Relaxed structures: Ni5Al3

Biaxial strain was applied to Ni5Al3 in the (001) plane. Positive strain is tensile. Indices refer to the conventional cell of the ordered crystal (Cmmm). On the tetragonal axes of the simpler crystal in which Al and Ni aren't told apart, (001) is of the type {110}. The atoms and the rest of the lattice relaxed, so that the only stress is the imposed one.

Ni5Al3 (Cmmm), -1% biaxial strain in the (001) plane, relaxed in PBEsol (VASP):
{"group": "Cmmm", "cell": {"a": 6.515, "b": 7.315, "c": 3.757}, "sites": [["Al", "2b", 0, 0.5, 0], ["Al", "4j", 0, 0.2197, 0.5], ["Ni", "2a", 0, 0, 0], ["Ni", "4e", 0.25, 0.25, 0], ["Ni", "4h", 0.2221, 0.5, 0.5]]}

Ni5Al3 (Cmmm), -2% biaxial strain in the (001) plane, relaxed in PBEsol (VASP):
{"group": "Cmmm", "cell": {"a": 6.449, "b": 7.241, "c": 3.793}, "sites": [["Al", "2b", 0, 0.5, 0], ["Al", "4j", 0, 0.219, 0.5], ["Ni", "2a", 0, 0, 0], ["Ni", "4e", 0.25, 0.25, 0], ["Ni", "4h", 0.2203, 0.5, 0.5]]}

Ni5Al3 (Cmmm), -3% biaxial strain in the (001) plane, relaxed in PBEsol (VASP):
{"group": "Cmmm", "cell": {"a": 6.383, "b": 7.167, "c": 3.827}, "sites": [["Al", "2b", 0, 0.5, 0], ["Al", "4j", 0, 0.2183, 0.5], ["Ni", "2a", 0, 0, 0], ["Ni", "4e", 0.25, 0.25, 0], ["Ni", "4h", 0.2186, 0.5, 0.5]]}

Ni5Al3 (Cmmm), -3% biaxial strain in the (001) plane, other dimensions held, relaxed in PBEsol (VASP):
{"group": "Cmmm", "cell": {"a": 6.383, "b": 7.167, "c": 3.722}, "sites": [["Al", "2b", 0, 0.5, 0], ["Al", "4j", 0, 0.2202, 0.5], ["Ni", "2a", 0, 0, 0], ["Ni", "4e", 0.25, 0.25, 0], ["Ni", "4h", 0.2217, 0.5, 0.5]]}
